Monoclinic Mo5Cr from first principles

The starting structure is a calculated one from the Alexandria database (agm003197058).

Method
VASP relaxed the cell in r2SCAN, with PBE PAW potentials (Cr, Mo_sv), a 450 eV cutoff, Gaussian smearing of 0.1 eV. That geometry also served for rVV10 (VASP). A copy was also relaxed with PBEsol (GPAW) and the machine-learned potential MACE-MPA-0.

Computing times, on virtual CPUs of a shared Intel Xeon server
Method | k-points | One run
r2SCAN (VASP) | 12×12×6 | not given
r2SCAN (GPAW) | 12×12×6 | 11 min on 8 CPUs
PBEsol (GPAW) | 12×12×6 | 4.6 min on 8 CPUs
rVV10 (VASP) | 12×12×6 | not given
OFR2 (VASP) | 12×12×6 | not given
SCAN (VASP) | 12×12×6 | not given
MACE-MPA-0 | n/a | under 1 s on 1 CPU
One run is the wall time to compute the 6-atom cell from scratch, at fixed geometry with those k-points, plus any analysis of its bands, orbitals and charges, which differs between methods.

The properties listed below are for a state with no moment on Cr. The density of states is a broadened average over interpolated bands, and can be 20% or more from the value at the Fermi level itself. The k-mesh alone can make changes of about 3% in the density of states, so its trend here is hardly resolved.

Properties
Property | r2SCAN | PBEsol | MACE-MPA-0 | rVV10
Formation energy (eV/atom) | 0.097 | 0.043 | 0.051 | n/a
Volume per atom (Å³) | 15.02 | 14.68 | 15.10 | n/a
Bulk modulus (GPa) | n/a | n/a | 294 | n/a
Density of states at E_F (states/eV per atom) | 0.58 | 0.65 | n/a | 0.65

It has no band gap in r2SCAN, and the states at the Fermi level are mainly Mo d and Cr d.

Stability
At 0 K, MACE-MPA-0 finds no imaginary vibration in a supercell of 48 atoms. In r2SCAN it is unstable against its elements.

Structure
data_Mo5Cr
_symmetry_space_group_name_H-M 'C2/m'
_symmetry_Int_Tables_number 12
_cell_length_a 9.822
_cell_length_b 3.111
_cell_length_c 6.214
_cell_angle_alpha 90
_cell_angle_beta 108.36
_cell_angle_gamma 90
loop_
_atom_site_label
_atom_site_fract_x
_atom_site_fract_y
_atom_site_fract_z
Cr1 0 0 0.5
Mo1 0 0 0
Mo2 0.3344 0 0.6631
Mo3 0.3365 0 0.1729